Relaxed structures: Pb4S3Se

In Pb4S3Se, one S atom in 12 (site 1 of 2) was replaced by N or P. All runs used one cell of 32 atoms, in which the atoms and the lattice relaxed.

Pb4S3Se (P4/mmm), relaxed in PBEsol (Quantum ESPRESSO):
{"group": "P4/mmm", "cell": {"a": 4.209, "c": 11.896}, "sites": [["Pb", "1a", 0, 0, 0], ["Pb", "1b", 0, 0, 0.5], ["Pb", "2h", 0.5, 0.5, 0.2546], ["S", "1d", 0.5, 0.5, 0.5], ["S", "2g", 0, 0, 0.2515], ["Se", "1c", 0.5, 0.5, 0]]}

N substituting for S (site 1 of 2) in Pb4S3Se (P4/mmm), 1 in 12, relaxed in PBEsol (Quantum ESPRESSO):
32
Lattice="0 8.3954 0.0025 -8.312 0 0 4.156 4.2012 11.8666" pbc="T T T"
Pb -4.156 8.38 0.007
Pb 0 8.385 0.698
S -4.156 4.046 2.91
Pb -6.167 2.169 3.017
Pb -2.145 2.169 3.017
S 0 4.177 2.964
Pb -6.447 6.484 3.049
Pb -1.865 6.484 3.049
S -4.156 8.412 2.968
N 0 7.991 3.067
Pb 0 8.41 5.51
S -6.235 2.1 5.905
S -2.078 2.1 5.905
Pb -4.156 4.232 5.925
Pb 0 4.191 5.927
S -2.073 6.303 5.935
S 2.073 6.303 5.935
Pb -4.156 8.4 5.919
S -4.156 4.193 8.779
Pb -2.063 6.329 8.817
Pb 2.063 6.329 8.817
S 0 8.388 8.83
Pb -2.093 10.526 8.819
Pb 2.093 10.526 8.819
S 0 4.188 8.869
S -4.156 8.387 8.869
Se -2.091 6.268 11.844
Se 2.091 6.268 11.844
Se -2.108 10.509 11.839
Se 2.108 10.509 11.839
Pb -4.156 8.386 11.859
Pb 0 8.4 11.852

P substituting for S (site 1 of 2) in Pb4S3Se (P4/mmm), 1 in 12, relaxed in PBEsol (Quantum ESPRESSO):
{"group": "I4mm", "cell": {"a": 8.378, "c": 23.821}, "sites": [["P", "2a", 0, 0, 0.126], ["Pb", "2a", 0, 0, 0.0062], ["Pb", "2a", 0, 0, 0.2478], ["Pb", "2a", 0, 0, 0.5024], ["Pb", "2a", 0, 0, 0.7493], ["Pb", "4b", 0, 0.5, 0.0005], ["Pb", "4b", 0, 0.5, 0.2501], ["Pb", "8c", 0.2461, 0.2461, 0.128], ["Pb", "8c", 0.2499, 0.2499, 0.8721], ["S", "2a", 0, 0, 0.3755], ["S", "2a", 0, 0, 0.625], ["S", "2a", 0, 0, 0.8718], ["S", "4b", 0, 0.5, 0.125], ["S", "4b", 0, 0.5, 0.3738], ["S", "8c", 0.25, 0.25, 0.25], ["Se", "8c", 0.2498, 0.2498, 0.9992]]}
